Relaxed structures: Hf5Zr2C7

The amount of N in Hf5Zr2C7 was varied, by putting it in place of one C atom (next to 2 Hf and 4 Zr) in cells of 28 and 14 atoms. In each cell the atoms and the lattice relaxed.

Hf5Zr2C7 (I4/mmm), relaxed in r2SCAN (our DFT code):
{"group": "I4/mmm", "cell": {"a": 3.297, "c": 32.608}, "sites": [["C", "2b", 0, 0, 0.5], ["C", "4e", 0, 0, 0.0717], ["C", "4e", 0, 0, 0.2145], ["C", "4e", 0, 0, 0.3563], ["Hf", "2a", 0, 0, 0], ["Hf", "4e", 0, 0, 0.1435], ["Hf", "4e", 0, 0, 0.2855], ["Zr", "4e", 0, 0, 0.4282]]}

Hf5Zr2C7 (I4/mmm), relaxed in BEEF-vdW (VASP):
{"group": "I4/mmm", "cell": {"a": 3.301, "c": 32.65}, "sites": [["C", "2b", 0, 0, 0.5], ["C", "4e", 0, 0, 0.0717], ["C", "4e", 0, 0, 0.2145], ["C", "4e", 0, 0, 0.3564], ["Hf", "2a", 0, 0, 0], ["Hf", "4e", 0, 0, 0.1434], ["Hf", "4e", 0, 0, 0.2855], ["Zr", "4e", 0, 0, 0.4283]]}

Hf5Zr2C7 (I4/mmm), relaxed in HSE06 (our DFT code):
{"group": "I4/mmm", "cell": {"a": 3.293, "c": 32.574}, "sites": [["C", "2b", 0, 0, 0.5], ["C", "4e", 0, 0, 0.0716], ["C", "4e", 0, 0, 0.2144], ["C", "4e", 0, 0, 0.3566], ["Hf", "2a", 0, 0, 0], ["Hf", "4e", 0, 0, 0.1433], ["Hf", "4e", 0, 0, 0.2855], ["Zr", "4e", 0, 0, 0.4283]]}

Hf5Zr2C7 (I4/mmm), relaxed in HISS (our DFT code):
{"group": "I4/mmm", "cell": {"a": 3.288, "c": 32.53}, "sites": [["C", "2b", 0, 0, 0.5], ["C", "4e", 0, 0, 0.0717], ["C", "4e", 0, 0, 0.2144], ["C", "4e", 0, 0, 0.3565], ["Hf", "2a", 0, 0, 0], ["Hf", "4e", 0, 0, 0.1433], ["Hf", "4e", 0, 0, 0.2855], ["Zr", "4e", 0, 0, 0.4283]]}

N substituting for C (next to 2 Hf and 4 Zr) in Hf5Zr2C7 (I4/mmm), 7.14% N, relaxed in r2SCAN (our DFT code):
28
Lattice="-3.2885 3.2885 0 -3.2887 -3.2887 0 1.6443 1.6443 16.2975" pbc="T T T"
C -1.644 -1.644 0.028
Hf -3.289 0 0.001
C -1.644 1.644 0.028
Zr -1.644 -1.644 2.339
C -3.289 0 2.339
N 0 0 2.339
Zr -1.644 1.644 2.339
C -1.644 -1.644 4.657
Hf -3.289 0 4.675
Hf 0 0 4.692
C -1.644 1.644 4.656
Hf -1.644 -1.644 6.998
C -3.289 0 6.984
C 0 0 6.967
Hf -1.644 1.644 7
C -1.644 -1.644 9.302
Hf -3.289 0 9.304
Hf 0 0 9.31
C -1.644 1.644 9.299
Hf -1.644 -1.644 11.616
C -3.289 0 11.62
C 0 0 11.617
Hf -1.644 1.644 11.622
C -1.644 -1.644 13.987
Zr -3.289 0 13.951
Zr 0 0 13.952
C -1.644 1.644 13.966
Hf -1.644 -1.644 16.282

N substituting for C (next to 2 Hf and 4 Zr) in Hf5Zr2C7 (I4/mmm), 7.14% N, relaxed in PBEsol (our DFT code):
28
Lattice="-3.2642 3.2642 0 -3.2645 -3.2645 0 1.6323 1.6323 16.1664" pbc="T T T"
C -1.632 -1.632 0.024
Hf -3.264 0 0.001
C -1.632 1.632 0.024
Zr -1.632 -1.632 2.319
C -3.264 0 2.318
N 0 0 2.319
Zr -1.632 1.632 2.319
C -1.632 -1.632 4.618
Hf -3.264 0 4.635
Hf 0 0 4.642
C -1.632 1.632 4.618
Hf -1.632 -1.632 6.939
C -3.264 0 6.928
C 0 0 6.913
Hf -1.632 1.632 6.94
C -1.632 -1.632 9.228
Hf -3.264 0 9.23
Hf 0 0 9.234
C -1.632 1.632 9.226
Hf -1.632 -1.632 11.528
C -3.264 0 11.53
C 0 0 11.528
Hf -1.632 1.632 11.532
Zr -3.264 0 13.843
Zr 0 0 13.844
C -1.632 -1.632 13.871
C -1.632 1.632 13.854
Hf -1.632 -1.632 16.16

N substituting for C (next to 2 Hf and 4 Zr) in Hf5Zr2C7 (I4/mmm), 7.14% N, relaxed in BEEF-vdW (VASP):
28
Lattice="-3.2933 3.2933 0 -3.2936 -3.2936 0 1.6468 1.6468 16.3146" pbc="T T T"
C -1.647 -1.647 0.026
Hf -3.293 0 0
C -1.647 1.647 0.026
Zr -1.647 -1.647 2.34
C -3.293 0 2.34
N 0 0 2.34
Zr -1.647 1.647 2.34
C -1.647 -1.647 4.661
Hf -3.293 0 4.679
Hf 0 0 4.693
C -1.647 1.647 4.661
Hf -1.647 -1.647 7.004
C -3.293 0 6.992
C 0 0 6.975
Hf -1.647 1.647 7.006
C -1.647 -1.647 9.313
Hf -3.293 0 9.314
Hf 0 0 9.32
C -1.647 1.647 9.31
Hf -1.647 -1.647 11.631
C -3.293 0 11.634
C 0 0 11.631
Hf -1.647 1.647 11.636
C -1.647 -1.647 14
Zr -3.293 0 13.967
Zr 0 0 13.969
C -1.647 1.647 13.98
Hf -1.647 -1.647 16.301

N substituting for C (next to 2 Hf and 4 Zr) in Hf5Zr2C7 (I4/mmm), 7.14% N, relaxed in HSE06 (our DFT code):
28
Lattice="-3.2843 3.2843 0 -3.2843 -3.2843 0 1.6422 1.6422 16.2781" pbc="T T T"
C -1.642 -1.642 0.03
Hf -3.284 0 0.001
C -1.642 1.642 0.03
Zr -1.642 -1.642 2.333
C -3.284 0 2.333
N 0 0 2.333
Zr -1.642 1.642 2.333
C -1.642 -1.642 4.64
C -1.642 1.642 4.64
Hf -3.284 0 4.663
Hf 0 0 4.68
Hf -1.642 -1.642 6.989
C -3.284 0 6.973
C 0 0 6.955
Hf -1.642 1.642 6.99
C -1.642 -1.642 9.293
Hf -3.284 0 9.295
Hf 0 0 9.302
C -1.642 1.642 9.289
Hf -1.642 -1.642 11.608
C -3.284 0 11.616
C 0 0 11.612
Hf -1.642 1.642 11.614
Zr -3.284 0 13.937
Zr 0 0 13.938
C -1.642 -1.642 13.973
C -1.642 1.642 13.953
Hf -1.642 -1.642 16.263

N substituting for C (next to 2 Hf and 4 Zr) in Hf5Zr2C7 (I4/mmm), 7.14% N, relaxed in HISS (our DFT code):
28
Lattice="-3.2789 3.2789 0 -3.279 -3.279 0 1.6395 1.6395 16.2533" pbc="T T T"
C -1.639 -1.639 0.031
Hf -3.279 0 0.001
C -1.639 1.639 0.032
Zr -1.639 -1.639 2.33
C -3.279 0 2.33
N 0 0 2.33
Zr -1.639 1.639 2.33
C -1.639 -1.639 4.633
C -1.639 1.639 4.632
Hf -3.279 0 4.657
Hf 0 0 4.677
C 0 0 6.944
Hf -1.639 -1.639 6.979
C -3.279 0 6.962
Hf -1.639 1.639 6.98
C -1.639 -1.639 9.278
Hf -3.279 0 9.28
Hf 0 0 9.287
C -1.639 1.639 9.274
Hf -1.639 -1.639 11.589
C -3.279 0 11.597
C 0 0 11.593
Hf -1.639 1.639 11.595
Zr -3.279 0 13.914
Zr 0 0 13.916
C -1.639 1.639 13.932
C -1.639 -1.639 13.953
Hf -1.639 -1.639 16.235

N substituting for C (next to 2 Hf and 4 Zr) in Hf5Zr2C7 (I4/mmm), 14.3% N, relaxed in r2SCAN (our DFT code):
14
Lattice="0 -3.2817 0 -3.2817 0 0 1.6408 -1.6408 -16.2831" pbc="T T T"
C 0 -3.282 -16.23
Zr 0 -3.282 -13.947
N -1.641 -1.641 -13.947
C 0 -3.282 -11.656
Hf -1.641 -1.641 -11.591
Hf 0 -3.282 -9.281
C -1.641 -1.641 -9.329
C 0 -3.282 -6.996
Hf -1.641 -1.641 -6.982
Hf 0 -3.282 -4.676
C -1.641 -1.641 -4.672
Zr -1.641 -1.641 -2.353
C 0 -3.282 -2.302
Hf 0 -3.282 -0.021

N substituting for C (next to 2 Hf and 4 Zr) in Hf5Zr2C7 (I4/mmm), 14.3% N, relaxed in PBEsol (our DFT code):
14
Lattice="0 -3.2573 0 -3.2573 0 0 1.6287 -1.6287 -16.1629" pbc="T T T"
C 0 -3.257 -16.116
Zr 0 -3.257 -13.845
N -1.629 -1.629 -13.845
C 0 -3.257 -11.568
Hf -1.629 -1.629 -11.516
C -1.629 -1.629 -9.258
Hf 0 -3.257 -9.218
C 0 -3.257 -6.942
Hf -1.629 -1.629 -6.931
Hf 0 -3.257 -4.636
C -1.629 -1.629 -4.634
C 0 -3.257 -2.288
Zr -1.629 -1.629 -2.33
Hf 0 -3.257 -0.013

N substituting for C (next to 2 Hf and 4 Zr) in Hf5Zr2C7 (I4/mmm), 14.3% N, relaxed in BEEF-vdW (VASP):
14
Lattice="0 -3.2873 0 -3.2873 0 0 1.6437 -1.6437 -16.3041" pbc="T T T"
C 0 -3.287 -16.255
Zr 0 -3.287 -13.966
N -1.644 -1.644 -13.965
C 0 -3.287 -11.67
Hf -1.644 -1.644 -11.608
Hf 0 -3.287 -9.295
C -1.644 -1.644 -9.339
C 0 -3.287 -7.003
Hf -1.644 -1.644 -6.991
Hf 0 -3.287 -4.679
C -1.644 -1.644 -4.676
Zr -1.644 -1.644 -2.354
C 0 -3.287 -2.308
Hf 0 -3.287 -0.02

N substituting for C (next to 2 Hf and 4 Zr) in Hf5Zr2C7 (I4/mmm), 14.3% N, relaxed in HSE06 (our DFT code):
14
Lattice="0 -3.2779 0 -3.2779 0 0 1.639 -1.639 -16.2551" pbc="T T T"
C 0 -3.278 -16.198
Zr 0 -3.278 -13.926
N -1.639 -1.639 -13.926
C 0 -3.278 -11.649
Hf -1.639 -1.639 -11.577
Hf 0 -3.278 -9.266
C -1.639 -1.639 -9.317
C 0 -3.278 -6.982
Hf -1.639 -1.639 -6.967
Hf 0 -3.278 -4.661
C -1.639 -1.639 -4.654
C 0 -3.278 -2.295
Zr -1.639 -1.639 -2.347
Hf 0 -3.278 -0.02

N substituting for C (next to 2 Hf and 4 Zr) in Hf5Zr2C7 (I4/mmm), 14.3% N, relaxed in HISS (our DFT code):
14
Lattice="0 -3.2729 0 -3.2729 0 0 1.6364 -1.6364 -16.2252" pbc="T T T"
C 0 -3.273 -16.164
Zr 0 -3.273 -13.9
N -1.636 -1.636 -13.9
C 0 -3.273 -11.63
Hf -1.636 -1.636 -11.551
C -1.636 -1.636 -9.301
Hf 0 -3.273 -9.247
C 0 -3.273 -6.971
Hf -1.636 -1.636 -6.953
Hf 0 -3.273 -4.655
C -1.636 -1.636 -4.646
C 0 -3.273 -2.289
Zr -1.636 -1.636 -2.345
Hf 0 -3.273 -0.025
